Relaxed structures: TiNbWAl

Films of TiNbWAl with (110) faces were cut to different thicknesses. Each has the bulk's composition, and bare surfaces. The in-plane lattice was held at the bulk's, and all atoms relaxed.

TiNbWAl (P4mm), relaxed in PBEsol:
{"group": "P4mm", "cell": {"a": 3.255, "c": 6.092}, "sites": [["Al", "1b", 0.5, 0.5, 0.7458], ["Nb", "1a", 0, 0, 0.4817], ["Ti", "1a", 0, 0, 0.0008], ["W", "1b", 0.5, 0.5, 0.2371]]}

TiNbWAl (P4mm), relaxed in r2SCAN+D3(BJ)-ATM:
{"group": "P4mm", "cell": {"a": 3.268, "c": 6.108}, "sites": [["Al", "1b", 0.5, 0.5, 0.7457], ["Nb", "1a", 0, 0, 0.4824], ["Ti", "1a", 0, 0, 0.9997], ["W", "1b", 0.5, 0.5, 0.2376]]}

The (110) surface of TiNbWAl (P4mm), 4.6 Å film, relaxed in r2SCAN:
8
Lattice="6.1319 0 0 0 4.6335 0 0 0 15.3008" pbc="T T F"
Al 1.58 0 6.304
W 4.639 0 6.566
Nb 3.205 2.317 6.581
Ti 6.118 2.317 6.629
Nb 3.205 0 8.72
Ti 6.118 0 8.672
W 4.639 2.317 8.735
Al 1.58 2.317 8.997

The (110) surface of TiNbWAl (P4mm), 4.6 Å film, relaxed in PBEsol:
8
Lattice="6.0939 0 0 0 4.6026 0 0 0 15.3008" pbc="T T F"
Al 1.565 0 6.281
W 4.616 0 6.572
Nb 3.174 2.301 6.613
Ti 6.091 2.301 6.653
Ti 6.091 0 8.647
Nb 3.174 0 8.688
W 4.616 2.301 8.729
Al 1.565 2.301 9.02

The (110) surface of TiNbWAl (P4mm), 4.6 Å film, relaxed in r2SCAN+D3(BJ)-ATM:
8
Lattice="6.1098 0 0 0 4.6214 0 0 0 15.3008" pbc="T T F"
Al 1.572 0 6.285
W 4.624 0 6.562
Nb 3.185 2.311 6.586
Ti 6.105 2.311 6.633
Nb 3.185 0 8.715
Ti 6.105 0 8.668
W 4.624 2.311 8.739
Al 1.572 2.311 9.016

The (110) surface of TiNbWAl (P4mm), 6.9 Å film, relaxed in r2SCAN:
12
Lattice="6.1319 0 0 0 4.6335 0 0 0 17.6016" pbc="T T F"
Al 1.578 0 6.401
Nb 3.241 2.317 6.493
Ti 6.072 2.317 6.549
W 4.642 0 6.568
Ti 0.014 0 8.801
Nb 3.172 0 8.801
Al 1.592 2.317 8.801
W 4.652 2.317 8.801
W 4.642 0 11.033
Nb 3.241 2.317 11.109
Ti 6.072 2.317 11.053
Al 1.578 0 11.201

The (110) surface of TiNbWAl (P4mm), 6.9 Å film, relaxed in PBEsol:
12
Lattice="6.0939 0 0 0 4.6026 0 0 0 17.6016" pbc="T T F"
Al 1.565 0 6.399
Nb 3.22 2.301 6.522
W 4.617 0 6.592
Ti 6.035 2.301 6.568
Ti 0.021 0 8.801
Nb 3.143 0 8.801
Al 1.575 2.301 8.801
W 4.628 2.301 8.801
W 4.617 0 11.01
Ti 6.035 2.301 11.033
Nb 3.22 2.301 11.08
Al 1.565 0 11.203

The (110) surface of TiNbWAl (P4mm), 6.9 Å film, relaxed in r2SCAN+D3(BJ)-ATM:
12
Lattice="6.1098 0 0 0 4.6214 0 0 0 17.6016" pbc="T T F"
Al 1.57 0 6.4
Nb 3.224 2.311 6.496
W 4.626 0 6.569
Ti 6.055 2.311 6.552
Ti 0.018 0 8.801
Nb 3.157 0 8.801
Al 1.585 2.311 8.801
W 4.636 2.311 8.801
W 4.626 0 11.033
Ti 6.055 2.311 11.049
Nb 3.224 2.311 11.106
Al 1.57 0 11.201

The (110) surface of TiNbWAl (P4mm), 9.2 Å film, relaxed in r2SCAN:
16
Lattice="6.1319 0 0 0 4.6335 0 0 0 19.9025" pbc="T T F"
Al 1.564 0 6.332
Nb 3.218 2.317 6.516
W 4.639 0 6.562
Ti 6.084 2.317 6.564
Nb 3.174 0 8.747
Ti 0.018 0 8.77
Al 1.585 2.317 8.811
W 4.67 2.317 8.812
Al 1.585 0 11.091
W 4.67 0 11.09
Ti 0.018 2.317 11.133
Nb 3.174 2.317 11.155
Ti 6.084 0 13.338
W 4.639 2.317 13.34
Nb 3.218 0 13.387
Al 1.564 2.317 13.57

The (110) surface of TiNbWAl (P4mm), 9.2 Å film, relaxed in PBEsol:
16
Lattice="6.0939 0 0 0 4.6026 0 0 0 19.9025" pbc="T T F"
Al 1.553 0 6.34
W 4.617 0 6.592
Nb 3.2 2.301 6.555
Ti 6.046 2.301 6.594
Ti 0.019 0 8.774
Nb 3.149 0 8.758
Al 1.569 2.301 8.818
W 4.644 2.301 8.825
Al 1.569 0 11.085
W 4.644 0 11.078
Ti 0.019 2.301 11.129
Nb 3.149 2.301 11.144
Nb 3.2 0 13.348
Ti 6.046 0 13.309
W 4.617 2.301 13.31
Al 1.553 2.301 13.563

The (110) surface of TiNbWAl (P4mm), 9.2 Å film, relaxed in r2SCAN+D3(BJ)-ATM:
16
Lattice="6.1098 0 0 0 4.6214 0 0 0 19.9025" pbc="T T F"
Al 1.557 0 6.333
Nb 3.201 2.311 6.522
W 4.624 0 6.565
Ti 6.068 2.311 6.573
Ti 0.021 0 8.773
Nb 3.159 0 8.751
Al 1.578 2.311 8.816
W 4.654 2.311 8.816
Al 1.578 0 11.087
W 4.654 0 11.087
Ti 0.021 2.311 11.129
Nb 3.159 2.311 11.152
Ti 6.068 0 13.33
W 4.624 2.311 13.337
Nb 3.201 0 13.38
Al 1.557 2.311 13.57

The (110) surface of TiNbWAl (P4mm), 11.5 Å film, relaxed in r2SCAN:
20
Lattice="6.1319 0 0 0 4.6335 0 0 0 22.2033" pbc="T T F"
Al 1.561 0 6.36
Nb 3.226 2.317 6.484
Ti 6.067 2.317 6.538
W 4.635 0 6.56
Nb 3.173 0 8.749
Ti 0.017 0 8.78
Al 1.579 2.317 8.773
W 4.671 2.317 8.797
Al 1.584 0 11.102
W 4.681 0 11.102
Ti 0.01 2.317 11.102
Nb 3.185 2.317 11.102
Ti 0.017 0 13.424
Al 1.579 2.317 13.431
W 4.671 2.317 13.407
Nb 3.173 0 13.454
W 4.635 0 15.643
Nb 3.226 2.317 15.719
Ti 6.067 2.317 15.665
Al 1.561 0 15.843

The (110) surface of TiNbWAl (P4mm), 11.5 Å film, relaxed in PBEsol:
20
Lattice="6.0939 0 0 0 4.6026 0 0 0 22.2033" pbc="T T F"
Al 1.552 0 6.373
Nb 3.209 2.301 6.532
W 4.615 0 6.595
Ti 6.032 2.301 6.574
Ti 0.017 0 8.793
Nb 3.149 0 8.769
Al 1.564 2.301 8.79
W 4.644 2.301 8.815
Al 1.567 0 11.102
W 4.651 0 11.102
Ti 0.003 2.301 11.102
Nb 3.162 2.301 11.102
Ti 0.017 0 13.41
Nb 3.149 0 13.434
Al 1.564 2.301 13.413
W 4.644 2.301 13.388
W 4.615 0 15.608
Ti 6.032 2.301 15.63
Nb 3.209 2.301 15.671
Al 1.552 0 15.83

The (110) surface of TiNbWAl (P4mm), 11.5 Å film, relaxed in r2SCAN+D3(BJ)-ATM:
20
Lattice="6.1098 0 0 0 4.6214 0 0 0 22.2033" pbc="T T F"
Al 1.554 0 6.366
Nb 3.209 2.311 6.494
Ti 6.05 2.311 6.55
W 4.62 0 6.567
Ti 0.02 0 8.787
Nb 3.158 0 8.756
Al 1.573 2.311 8.78
W 4.655 2.311 8.803
Al 1.577 0 11.102
W 4.664 0 11.102
Ti 0.013 2.311 11.102
Nb 3.17 2.311 11.102
Ti 0.02 0 13.417
Nb 3.158 0 13.447
Al 1.573 2.311 13.423
W 4.655 2.311 13.4
W 4.62 0 15.637
Nb 3.209 2.311 15.709
Ti 6.05 2.311 15.653
Al 1.554 0 15.838
